Relaxed structures: Ba3SrGe2O6

Biaxial strain was applied to Ba3SrGe2O6 in the (10-10) plane. Positive strain is tensile. Indices refer to the conventional cell of the ordered crystal (P-3m1). The atoms and the rest of the lattice relaxed, so that the only stress is the imposed one.

Ba3SrGe2O6 (P-3m1), -2% biaxial strain in the (10-10) plane, relaxed in HSE06:
{"group": "C2/m", "cell": {"a": 10.811, "b": 5.945, "c": 6.867, "beta": 91.71}, "sites": [["Ba", "2a", 0, 0, 0], ["Ba", "4i", 0.1788, 0.5, 0.6418], ["Ge", "4i", 0.1686, 0.5, 0.1582], ["O", "4i", 0.1767, 0, 0.7208], ["O", "8j", 0.1043, 0.2666, 0.299], ["Sr", "2c", 0, 0, 0.5]]}

Ba3SrGe2O6 (P-3m1), -2% biaxial strain in the (10-10) plane, relaxed in PBEsol:
{"group": "C2/m", "cell": {"a": 10.758, "b": 5.905, "c": 6.802, "beta": 91.87}, "sites": [["Ba", "2a", 0, 0, 0], ["Ba", "4i", 0.1792, 0.5, 0.6388], ["Ge", "4i", 0.1683, 0.5, 0.1527], ["O", "4i", 0.1758, 0, 0.7214], ["O", "8j", 0.1043, 0.2647, 0.2986], ["Sr", "2c", 0, 0, 0.5]]}

Ba3SrGe2O6 (P-3m1), -2% biaxial strain in the (10-10) plane, relaxed in r2SCAN:
{"group": "C2/m", "cell": {"a": 10.76, "b": 5.94, "c": 6.888, "beta": 91.4}, "sites": [["Ba", "2a", 0, 0, 0], ["Ba", "4i", 0.176, 0.5, 0.6415], ["Ge", "4i", 0.1683, 0.5, 0.1568], ["O", "4i", 0.178, 0, 0.7172], ["O", "8j", 0.1016, 0.2677, 0.2974], ["Sr", "2c", 0, 0, 0.5]]}

Ba3SrGe2O6 (P-3m1), -1% biaxial strain in the (10-10) plane, relaxed in HSE06:
{"group": "C2/m", "cell": {"a": 10.68, "b": 6.006, "c": 6.936, "beta": 91.17}, "sites": [["Ba", "2a", 0, 0, 0], ["Ba", "4i", 0.175, 0.5, 0.6414], ["Ge", "4i", 0.1679, 0.5, 0.1602], ["O", "4i", 0.1777, 0, 0.7169], ["O", "8j", 0.1007, 0.2688, 0.2982], ["Sr", "2c", 0, 0, 0.5]]}

Ba3SrGe2O6 (P-3m1), -1% biaxial strain in the (10-10) plane, relaxed in PBEsol:
{"group": "C2/m", "cell": {"a": 10.618, "b": 5.966, "c": 6.87, "beta": 91.28}, "sites": [["Ba", "2a", 0, 0, 0], ["Ba", "4i", 0.1751, 0.5, 0.6383], ["Ge", "4i", 0.1675, 0.5, 0.1546], ["O", "4i", 0.1769, 0, 0.7171], ["O", "8j", 0.1003, 0.2671, 0.2976], ["Sr", "2c", 0, 0, 0.5]]}

Ba3SrGe2O6 (P-3m1), -1% biaxial strain in the (10-10) plane, relaxed in r2SCAN:
{"group": "C2/m", "cell": {"a": 10.626, "b": 6.0, "c": 6.957, "beta": 90.78}, "sites": [["Ba", "2a", 0, 0, 0], ["Ba", "4i", 0.1718, 0.5, 0.6413], ["Ge", "4i", 0.1675, 0.5, 0.1587], ["O", "4i", 0.1794, 0, 0.7126], ["O", "8j", 0.0971, 0.2701, 0.2961], ["Sr", "2c", 0, 0, 0.5]]}

Ba3SrGe2O6 (P-3m1), +1% biaxial strain in the (10-10) plane, relaxed in HSE06:
{"group": "C2/m", "cell": {"a": 10.404, "b": 6.127, "c": 7.078, "beta": 90.9}, "sites": [["Ba", "2a", 0, 0, 0], ["Ba", "4i", 0.1611, 0.5, 0.3574], ["Ge", "4i", 0.1659, 0.5, 0.8358], ["O", "4i", 0.1862, 0, 0.3029], ["O", "8j", 0.0833, 0.2761, 0.7102], ["Sr", "2c", 0, 0, 0.5]]}

Ba3SrGe2O6 (P-3m1), +1% biaxial strain in the (10-10) plane, relaxed in PBEsol:
{"group": "C2/m", "cell": {"a": 10.334, "b": 6.086, "c": 7.01, "beta": 90.87}, "sites": [["Ba", "2a", 0, 0, 0], ["Ba", "4i", 0.1615, 0.5, 0.3609], ["Ge", "4i", 0.1661, 0.5, 0.8414], ["O", "4i", 0.1844, 0, 0.3007], ["O", "8j", 0.0836, 0.2745, 0.7098], ["Sr", "2c", 0, 0, 0.5]]}

Ba3SrGe2O6 (P-3m1), +1% biaxial strain in the (10-10) plane, relaxed in r2SCAN:
{"group": "C2/m", "cell": {"a": 10.407, "b": 6.121, "c": 7.099, "beta": 90.6}, "sites": [["Ba", "2a", 0, 0, 0], ["Ba", "4i", 0.163, 0.5, 0.3579], ["Ge", "4i", 0.166, 0.5, 0.8369], ["O", "4i", 0.1843, 0, 0.2993], ["O", "8j", 0.086, 0.2752, 0.708], ["Sr", "2c", 0, 0, 0.5]]}

Ba3SrGe2O6 (P-3m1), +2% biaxial strain in the (10-10) plane, relaxed in HSE06:
{"group": "C2/m", "cell": {"a": 10.343, "b": 6.188, "c": 7.148, "beta": 91.37}, "sites": [["Ba", "2a", 0, 0, 0], ["Ba", "4i", 0.1588, 0.5, 0.3562], ["Ge", "4i", 0.1655, 0.5, 0.8331], ["O", "4i", 0.1884, 0, 0.3083], ["O", "8j", 0.0794, 0.2775, 0.7118], ["Sr", "2c", 0, 0, 0.5]]}

Ba3SrGe2O6 (P-3m1), +2% biaxial strain in the (10-10) plane, relaxed in PBEsol:
{"group": "C2/m", "cell": {"a": 10.267, "b": 6.146, "c": 7.079, "beta": 91.38}, "sites": [["Ba", "2a", 0, 0, 0], ["Ba", "4i", 0.159, 0.5, 0.3598], ["Ge", "4i", 0.1656, 0.5, 0.8387], ["O", "4i", 0.1865, 0, 0.3057], ["O", "8j", 0.0795, 0.2761, 0.7114], ["Sr", "2c", 0, 0, 0.5]]}

Ba3SrGe2O6 (P-3m1), +2% biaxial strain in the (10-10) plane, relaxed in r2SCAN:
{"group": "C2/m", "cell": {"a": 10.341, "b": 6.182, "c": 7.169, "beta": 91.02}, "sites": [["Ba", "2a", 0, 0, 0], ["Ba", "4i", 0.161, 0.5, 0.3573], ["Ge", "4i", 0.1656, 0.5, 0.8343], ["O", "4i", 0.1859, 0, 0.3035], ["O", "8j", 0.0827, 0.2766, 0.709], ["Sr", "2c", 0, 0, 0.5]]}

Ba3SrGe2O6 (P-3m1), +2% biaxial strain in the (10-10) plane, other dimensions held, relaxed in HSE06:
{"group": "C2/m", "cell": {"a": 10.508, "b": 6.188, "c": 7.147, "beta": 90.0}, "sites": [["Ba", "2a", 0, 0, 0], ["Ba", "4i", 0.1611, 0.5, 0.3586], ["Ge", "4i", 0.1636, 0.5, 0.8317], ["O", "4i", 0.1883, 0, 0.3059], ["O", "8j", 0.0819, 0.2769, 0.7086], ["Sr", "2c", 0, 0, 0.5]]}

Ba3SrGe2O6 (P-3m1), +2% biaxial strain in the (10-10) plane, other dimensions held, relaxed in PBEsol:
{"group": "C2/m", "cell": {"a": 10.437, "b": 6.146, "c": 7.079, "beta": 90.0}, "sites": [["Ba", "2a", 0, 0, 0], ["Ba", "4i", 0.1618, 0.5, 0.3623], ["Ge", "4i", 0.164, 0.5, 0.8373], ["O", "4i", 0.1855, 0, 0.3019], ["O", "8j", 0.0831, 0.2751, 0.7075], ["Sr", "2c", 0, 0, 0.5]]}

Ba3SrGe2O6 (P-3m1), +2% biaxial strain in the (10-10) plane, other dimensions held, relaxed in r2SCAN:
{"group": "C2/m", "cell": {"a": 10.498, "b": 6.182, "c": 7.169, "beta": 90.0}, "sites": [["Ba", "2a", 0, 0, 0], ["Ba", "4i", 0.1631, 0.5, 0.3591], ["Ge", "4i", 0.1646, 0.5, 0.833], ["O", "4i", 0.1852, 0, 0.3008], ["O", "8j", 0.0856, 0.2759, 0.7059], ["Sr", "2c", 0, 0, 0.5]]}
